Relaxed structures: In4GaAs2Sb3

One point defect at a time was put into In4GaAs2Sb3: Ga-on-In antisite (next to 4 Sb); In-on-Sb antisite (site 1 of 2). The perfect cell has 30 atoms. Its lattice was held, and the atoms relaxed.

A neutral Ga-on-In antisite (next to 4 Sb) in In4GaAs2Sb3 (I-4m2), 30-atom cell, relaxed in r2SCAN:
30
Lattice="4.4541 4.4541 0 8.9082 -4.4541 0 2.227 2.227 -15.7039" pbc="T T T"
As 4.46 2.22 -14.439
As 8.908 2.227 -14.443
As 13.356 2.234 -14.439
In 2.227 2.227 -12.942
In 6.687 2.219 -12.939
In 11.129 2.235 -12.939
Sb 6.681 0 -11.208
Sb 11.154 0.007 -11.229
Sb 6.662 4.447 -11.229
In 4.431 0.024 -9.523
In 8.931 -0.024 -9.523
In 4.454 4.454 -9.484
Sb 9.013 -2.224 -7.759
Sb 4.349 2.224 -7.759
Sb 8.908 2.227 -7.848
In 6.662 2.248 -6.151
In 11.155 2.206 -6.151
Ga 2.227 2.227 -6.145
Sb 11.133 -0.101 -4.541
Sb 6.681 0 -4.461
Sb 2.229 0.101 -4.541
In 4.435 0.018 -2.784
In 8.927 -0.018 -2.784
In 4.454 4.454 -2.814
As 8.902 -2.24 -1.288
As 4.46 2.24 -1.288
As 8.908 2.227 -1.304
Ga 6.677 -2.224 -0.017
Ga 2.227 2.227 -0.011
Ga 6.685 2.224 -0.017

A neutral Ga-on-In antisite (next to 4 Sb) in In4GaAs2Sb3 (I-4m2), 30-atom cell, relaxed in PBEsol:
30
Lattice="4.4386 4.4386 0 8.8772 -4.4386 0 2.2193 2.2193 -15.5917" pbc="T T T"
As 4.445 2.212 -14.339
As 8.877 2.219 -14.341
As 13.309 2.226 -14.339
In 2.219 2.219 -12.852
In 6.664 2.21 -12.849
In 11.09 2.229 -12.849
Sb 11.118 0.007 -11.15
Sb 6.636 4.432 -11.15
Sb 6.658 0 -11.128
In 4.414 0.025 -9.457
In 8.902 -0.025 -9.457
In 4.439 4.439 -9.414
Sb 8.877 2.219 -7.794
Sb 8.981 -2.215 -7.704
Sb 4.335 2.215 -7.704
Ga 2.219 2.219 -6.1
In 6.64 2.239 -6.108
In 11.115 2.2 -6.108
Sb 11.095 -0.099 -4.507
Sb 2.221 0.099 -4.507
Sb 6.658 0 -4.427
In 4.418 0.017 -2.761
In 8.897 -0.017 -2.761
In 4.439 4.439 -2.791
As 8.872 -2.232 -1.276
As 4.444 2.232 -1.276
As 8.877 2.219 -1.292
Ga 6.653 -2.215 -0.017
Ga 2.219 2.219 -0.01
Ga 6.662 2.215 -0.017

A neutral In-on-Sb antisite (site 1 of 2) in In4GaAs2Sb3 (I-4m2), 30-atom cell, relaxed in r2SCAN:
{"group": "F222", "cell": {"a": 6.299, "b": 18.897, "c": 31.408}, "sites": [["As", "8g", 0, 0, 0.2097], ["As", "16k", 0.0001, 0.1663, 0.7106], ["Ga", "4c", 0.25, 0.25, 0.25], ["Ga", "8i", 0.25, 0.0822, 0.75], ["In", "4a", 0, 0, 0], ["In", "8h", 0.25, 0.25, 0.0536], ["In", "8h", 0.25, 0.25, 0.6642], ["In", "16k", 0.2429, 0.08, 0.9437], ["In", "16k", 0.2483, 0.0847, 0.1632], ["Sb", "8f", 0, 0.1626, 0.5], ["Sb", "8g", 0, 0, 0.3897], ["Sb", "16k", 0.0016, 0.1683, 0.8912]]}

A neutral In-on-Sb antisite (site 1 of 2) in In4GaAs2Sb3 (I-4m2), 30-atom cell, relaxed in PBEsol:
{"group": "F222", "cell": {"a": 6.277, "b": 18.831, "c": 31.183}, "sites": [["As", "8g", 0, 0, 0.2096], ["As", "16k", 0.0002, 0.1662, 0.7107], ["Ga", "4c", 0.25, 0.25, 0.25], ["Ga", "8i", 0.25, 0.082, 0.75], ["In", "4a", 0, 0, 0], ["In", "8h", 0.25, 0.25, 0.0534], ["In", "8h", 0.25, 0.25, 0.6643], ["In", "16k", 0.243, 0.0801, 0.9438], ["In", "16k", 0.248, 0.085, 0.1631], ["Sb", "8f", 0, 0.1622, 0.5], ["Sb", "8g", 0, 0, 0.3897], ["Sb", "16k", 0.0018, 0.1685, 0.8914]]}
